Al8N2P4SbAs (Fmm2)

This crystal was modelled from Ga4NP2Sb (Pmm2; itself made from GaP by substitution) by replacing Ga by Al, then replacing 50% of the Sb by As in an ordered pattern.

How was it computed?
Structure relaxed by r2SCAN in the program VASP. Also run on that structure: the hybrid HSE06 (VASP). Relaxed separately: PBEsol (VASP).

Computing times, on virtual CPUs of a shared Intel Xeon server
Method | k-points | One run
r2SCAN (VASP) | 6×6×6 | not given
r2SCAN (GPAW) | 6×6×6 | 64 min on 8 CPUs
PBEsol (VASP) | 6×6×6 | not given
TASK (VASP) | 6×6×6 | not given
HSE06 (VASP) | 6×6×6 | not given
One run is the wall time to compute the 16-atom cell from scratch, at fixed geometry with those k-points, plus any analysis of its bands, orbitals and charges, which differs between methods. HSE06 (VASP) takes its exact exchange from every second k-point along each axis.

Spin-orbit coupling is left out of the properties listed below, though the crystal holds Sb. The formation energy's elemental references include orthorhombic P.

Where are the atoms?
The crystal is orthorhombic (Fmm2). Its primitive cell in extended XYZ format, in Å:
16
Lattice="-3.764 3.7791 0 -3.764 -3.7791 0 3.764 0 10.3813" pbc="T T T"
N -3.764 -1.89 1.424
N -3.764 1.89 1.424
P -5.646 0 3.63
P -1.882 0 3.545
P 0 1.89 6.377
P 0 -1.89 6.377
Al -0.057 0 0.611
Al -3.707 0 0.611
Al -1.882 -1.925 2.206
Al -1.882 1.925 2.206
Al -0.034 0 4.976
Al -3.73 0 4.976
Al -1.882 -2.006 7.781
Al -1.882 2.006 7.781
As 1.882 0 9.403
Sb -1.882 0 9.338

What does the calculation predict?
Method | Band gap (eV) | Formation energy (eV/atom) | Volume per atom (Å³)
r2SCAN | 0.51 | −0.621 | 18.46
HSE06 | 0.82 | n/a | n/a
PBEsol | 0.18 | −0.485 | 18.39

In r2SCAN the gap is indirect; the valence edge is mainly Sb p and As p; the conduction edge is mainly Al p, P s and Al s.

What is known of its stability?
At 0 K, the machine-learned potential PET-OMAD-S finds no imaginary vibration in a supercell of 64 atoms. Its r2SCAN energy of mixing from Al4NP2Sb and Al4NP2As in the Pmm2 structure is +6 meV/atom.